Relaxed structures: Y2Si2O7

In Y2Si2O7, every Y atom was replaced by Sc, In or Lu. Each began in the structure of Y2Si2O7, and the atoms and the lattice relaxed within its symmetry.

Sc2Si2O7 (P21/c), held on the lattice of Y2Si2O7, relaxed in r2SCAN:
{"group": "P2_1/c", "cell": {"a": 4.701, "b": 10.852, "c": 5.594, "beta": 96.09}, "sites": [["O", "2a", 0, 0, 0], ["O", "4e", 0.1355, 0.6942, 0.7722], ["O", "4e", 0.3101, 0.0453, 0.6378], ["O", "4e", 0.366, 0.1889, 0.0356], ["Sc", "4e", 0.4156, 0.6546, 0.0717], ["Si", "4e", 0.1359, 0.11, 0.8491]]}

Sc2Si2O7 (P21/c), held on the lattice of Y2Si2O7, relaxed in PBEsol:
{"group": "P2_1/c", "cell": {"a": 4.706, "b": 10.814, "c": 5.569, "beta": 96.0}, "sites": [["O", "2a", 0, 0, 0], ["O", "4e", 0.1372, 0.6953, 0.774], ["O", "4e", 0.312, 0.0453, 0.6361], ["O", "4e", 0.3665, 0.1902, 0.0373], ["Sc", "4e", 0.4158, 0.6544, 0.0721], ["Si", "4e", 0.136, 0.111, 0.8483]]}
